Computed properties of V2Ag5Au3 (Amm2)

This crystal was modelled from VAu4 (I4/mmm) by replacing 62.5% of the Au by Ag in an ordered pattern.

We optimised the atoms and lattice with plane-wave r2SCAN in our DFT code, keeping the symmetry. For comparison we relaxed it with the hybrid HSE06 (our DFT code).

Computing times, on virtual CPUs of a shared AMD EPYC server
Method | k-points | One run
r2SCAN (our DFT code) | 7×7×7 | 3.8 min on 2 CPUs
r2SCAN (our DFT code, second run) | 7×7×7 | 1.7 min on 2 CPUs
HSE06 (our DFT code) | 7×7×7 | 1.9 min on 16 CPUs
One run is the wall time to compute the 10-atom cell from scratch, at fixed geometry with those k-points, plus any analysis of its bands, orbitals and charges, which differs between methods.

A machine-learned potential finds that this structure, once disturbed, distorts and gains at least 6 meV per atom. r2SCAN tends to overstate a metal's moments. HSE06 tends to make a metal's bands too wide and its moments too large, so a GGA is often nearer to measurement. Bulk V2Ag5Au3 was computed with parallel spins. At its relaxed geometry under PBEsol, one antiparallel start ends within 15 meV per magnetic atom, so the true order is left open. That test may not hold for r2SCAN, which finds much larger moments.

The crystal is orthorhombic (Amm2). Its primitive cell in extended XYZ format, in Å:
10
Lattice="-2.8846 2.8846 0 -2.8999 -2.8999 0 -1.4499 -1.4499 10.1911" pbc="T T T"
V -1.45 -1.45 10.167
V -4.342 -1.458 10.163
Ag -2.9 -2.9 4.069
Ag -1.45 -1.45 6.13
Ag -2.892 -0.008 8.166
Ag -4.342 -1.458 1.972
Ag -1.45 -1.45 1.985
Au -2.892 -0.008 4.057
Au -4.342 -1.458 6.128
Au -2.9 -2.9 8.311

Formation energy (eV/atom): r2SCAN gives 0.062, HSE06 gives −0.023
Spin moment per atom (μB): r2SCAN gives 0.51, HSE06 gives 0.58
Volume per atom (Å³): r2SCAN gives 17.05, HSE06 gives 17.58

It has no band gap in r2SCAN. It has none in HSE06 either. AM05 in the program VASP disagrees on the spin moment per atom, giving 0.00 μB.

At 0 K, r2SCAN finds no imaginary vibration at the zone centre, though the machine-learned potential SevenNet-0 finds it unstable, with imaginary vibration in a supercell of 40 atoms (down to 64i cm⁻¹). In r2SCAN it is unstable against its elements.